Relaxed structures: ZrTi4VN6

One point defect at a time was put into ZrTi4VN6: V-on-Ti antisite (site 2 of 4); Ti vacancy (site 3 of 4); Ti vacancy (site 4 of 4). The perfect cell has 36 atoms. Its lattice was held, and the atoms relaxed.

A neutral V-on-Ti antisite (site 2 of 4) in ZrTi4VN6 (P1), 36-atom cell, relaxed in r2SCAN:
36
Lattice="-1.4091 3.0322 5.8913 6.6187 -1.5161 -0.0176 1.4091 6.0644 -5.8913" pbc="T T T"
Ti 3.248 4.59 -3.925
N 5.176 4.559 -3.479
Zr 7.28 4.558 -3.003
N 2.832 3.031 -2.455
N 2.833 6.078 -2.454
Ti 4.812 3.074 -1.92
Ti 4.811 6.072 -1.883
N 0.351 1.519 -1.408
N 0.348 4.547 -1.414
N 0.339 7.579 -1.402
Ti 2.517 1.543 -0.863
Ti 2.511 4.557 -0.906
Ti 2.512 7.523 -0.924
N 4.556 1.504 -0.549
N 4.531 4.486 -0.459
N 4.534 7.649 -0.444
Ti 6.551 1.517 -0.023
Ti 6.595 4.554 -0.021
Ti 6.611 7.576 -0.013
N 2.067 -0.004 0.472
N 2.072 3.042 0.475
N 2.073 6.067 0.506
V 4.139 6.066 0.76
V 4.049 0.18 0.938
V 4.105 2.862 0.932
N -0.332 1.526 1.388
N -0.332 4.534 1.395
N 6.273 6.065 1.371
V 1.918 1.531 1.871
Ti 1.854 4.521 1.907
N 3.765 4.538 2.426
N 3.792 1.507 2.502
Zr -0.684 3.022 2.939
Zr 5.882 4.545 2.891
N 1.442 3.025 3.434
Ti 3.398 2.972 3.969

A neutral V-on-Ti antisite (site 2 of 4) in ZrTi4VN6 (P1), 36-atom cell, relaxed in PBEsol:
36
Lattice="-1.396 3.0109 5.8516 6.5662 -1.5054 -0.0154 1.396 6.0217 -5.8516" pbc="T T T"
Ti 3.2 4.546 -3.914
N 5.133 4.523 -3.457
Zr 7.239 4.523 -2.971
N 2.814 3.009 -2.429
N 2.818 6.04 -2.432
Ti 4.787 3.032 -1.904
Ti 4.789 6.029 -1.908
N 0.35 1.507 -1.39
N 0.346 4.516 -1.393
N 0.34 7.528 -1.39
Ti 2.48 1.523 -0.874
Ti 2.485 4.523 -0.91
Ti 2.478 7.494 -0.916
N 4.507 1.494 -0.513
N 4.496 4.489 -0.46
N 4.499 7.565 -0.444
Ti 6.516 1.507 -0.021
Ti 6.54 4.519 -0.019
Ti 6.56 7.524 -0.015
N 2.057 0.001 0.477
N 2.067 3.006 0.486
N 2.065 6.024 0.496
V 4.112 6.027 0.824
V 4.032 0.112 0.922
V 4.103 2.911 0.912
N 6.229 0.005 1.358
N 6.232 3.003 1.363
N 6.229 6.022 1.362
V 1.868 1.494 1.884
Ti 1.814 4.5 1.906
N 3.748 1.507 2.437
N 3.734 4.51 2.405
Zr -0.693 3.004 2.912
Zr 5.841 4.515 2.883
N 1.426 2.995 3.411
Ti 3.384 2.974 3.942

A neutral Ti vacancy (site 3 of 4) in ZrTi4VN6 (P1), 36-atom cell, relaxed in r2SCAN:
35
Lattice="-1.4091 3.0322 5.8913 6.6187 -1.5161 -0.0176 1.4091 6.0644 -5.8913" pbc="T T T"
Ti 1.493 6.045 -5.864
Ti 3.283 4.552 -4.09
N 5.194 4.53 -3.484
Zr 0.722 6.085 -2.936
N 2.847 3.03 -2.457
N 2.858 5.982 -2.543
Ti 4.805 3.041 -1.922
Ti 4.741 6.134 -1.851
N 0.345 1.52 -1.4
N 6.953 3.028 -1.432
N 6.828 6.064 -1.449
Ti 2.512 1.453 -0.906
Ti 2.498 4.593 -0.926
N 4.545 1.518 -0.483
N 4.546 4.546 -0.499
N 4.554 7.585 -0.461
Ti 0.007 3.037 0.021
Ti 0.096 6.089 -0.008
N 2.096 0.042 0.514
N 2.066 3.024 0.478
N 2.07 6.042 0.477
V 4.065 6.07 0.848
V 4.087 -0.045 0.864
V 4.081 3.052 0.895
N 6.282 -0.004 1.377
N -0.331 4.544 1.395
N -0.322 7.586 1.393
Ti 1.849 4.536 1.937
Ti 1.814 1.549 2.019
N 3.773 4.553 2.438
N 3.765 1.517 2.457
Zr 5.906 1.495 2.949
Zr 5.893 4.547 2.88
N 1.436 3.097 3.409
Ti 3.357 2.982 4.024

A neutral Ti vacancy (site 3 of 4) in ZrTi4VN6 (P1), 36-atom cell, relaxed in PBEsol:
35
Lattice="-1.396 3.0109 5.8516 6.5662 -1.5054 -0.0154 1.396 6.0217 -5.8516" pbc="T T T"
Ti 1.485 6.004 -5.827
Ti 3.235 4.51 -4.047
N 5.148 4.506 -3.458
Zr 0.716 6.042 -2.915
N 2.834 5.949 -2.515
N 2.824 3.011 -2.441
Ti 4.779 3.016 -1.912
Ti 4.71 6.083 -1.844
N 0.342 1.509 -1.386
N 6.898 3.006 -1.414
N 6.785 6.023 -1.43
Ti 2.485 1.45 -0.914
Ti 2.468 4.553 -0.927
N 4.505 1.503 -0.466
N 4.507 4.519 -0.482
N 4.505 7.53 -0.453
Ti 0.004 3.015 0.018
Ti 0.096 6.045 -0.007
N 2.092 0.03 0.505
N 2.064 3.002 0.478
N 2.072 6.01 0.463
V 4.058 -0.048 0.868
V 4.067 3.029 0.891
V 4.037 6.039 0.852
N 6.228 -0.006 1.363
N 6.234 3.007 1.364
N 6.235 6.029 1.364
Ti 1.816 4.507 1.925
Ti 1.789 1.537 2
N 3.735 1.508 2.435
N 3.738 4.519 2.415
Zr 5.863 1.484 2.929
Zr 5.847 4.515 2.868
N 1.426 3.063 3.396
Ti 3.342 2.968 3.992

A neutral Ti vacancy (site 4 of 4) in ZrTi4VN6 (P1), 36-atom cell, relaxed in r2SCAN:
35
Lattice="-1.4091 3.0322 5.8913 6.6187 -1.5161 -0.0176 1.4091 6.0644 -5.8913" pbc="T T T"
Ti 3.268 4.547 -4.02
N 5.179 4.561 -3.476
Zr 7.294 4.551 -3.001
N 2.85 3.035 -2.439
N 2.835 6.059 -2.449
Ti 4.834 2.914 -1.974
Ti 4.802 6.119 -1.876
N 0.454 1.516 -1.366
N 0.343 4.553 -1.401
N 6.944 6.066 -1.432
Ti 2.572 7.652 -0.976
Ti 2.579 1.444 -0.924
Ti 2.52 4.556 -0.854
N 4.555 4.528 -0.511
N 4.542 7.572 -0.515
N 4.535 1.573 -0.436
Ti 6.507 1.479 -0.034
Ti 6.587 4.548 0.002
N 2.09 -0.007 0.486
N 2.092 3.033 0.492
N 2.071 6.063 0.488
V 4.182 -0.053 0.773
V 4.106 6.029 0.911
V 4.11 3.185 1.018
N 6.272 0.005 1.381
N -0.334 4.55 1.399
N -0.332 7.58 1.401
Ti 1.879 1.573 1.971
Ti 1.843 4.476 2.017
N 3.757 1.422 2.327
N 3.779 4.597 2.441
Zr 5.779 1.55 2.905
Zr 5.878 4.522 2.947
N 1.36 3.027 3.416
Ti 5.107 1.563 5.829

A neutral Ti vacancy (site 4 of 4) in ZrTi4VN6 (P1), 36-atom cell, relaxed in PBEsol:
35
Lattice="-1.396 3.0109 5.8516 6.5662 -1.5054 -0.0154 1.396 6.0217 -5.8516" pbc="T T T"
Ti 3.217 4.514 -3.977
N 5.133 4.529 -3.456
Zr 7.236 4.518 -2.973
N 2.824 3.014 -2.421
N 2.812 6.016 -2.434
Ti 4.804 2.904 -1.954
Ti 4.773 6.078 -1.87
N 0.444 1.506 -1.354
N 0.344 4.52 -1.384
N 6.897 6.023 -1.411
Ti 2.538 7.586 -0.969
Ti 2.554 1.442 -0.927
Ti 2.49 4.522 -0.871
N 4.512 4.5 -0.498
N 4.505 7.528 -0.513
N 4.499 1.552 -0.427
Ti 6.469 1.471 -0.032
Ti 6.54 4.518 0
N 2.082 -0.004 0.483
N 2.082 3.011 0.487
N 2.068 6.019 0.485
V 4.153 -0.058 0.786
V 4.087 5.992 0.915
V 4.084 3.147 1.007
N 6.22 0.006 1.373
N 6.228 3.011 1.368
N 6.229 6.022 1.37
Ti 1.845 1.557 1.959
Ti 1.813 4.459 1.994
N 3.728 1.419 2.31
N 3.742 4.554 2.421
Zr 5.744 1.537 2.893
Zr 5.829 4.493 2.926
N 1.364 3.006 3.398
Ti 5.08 1.546 5.798
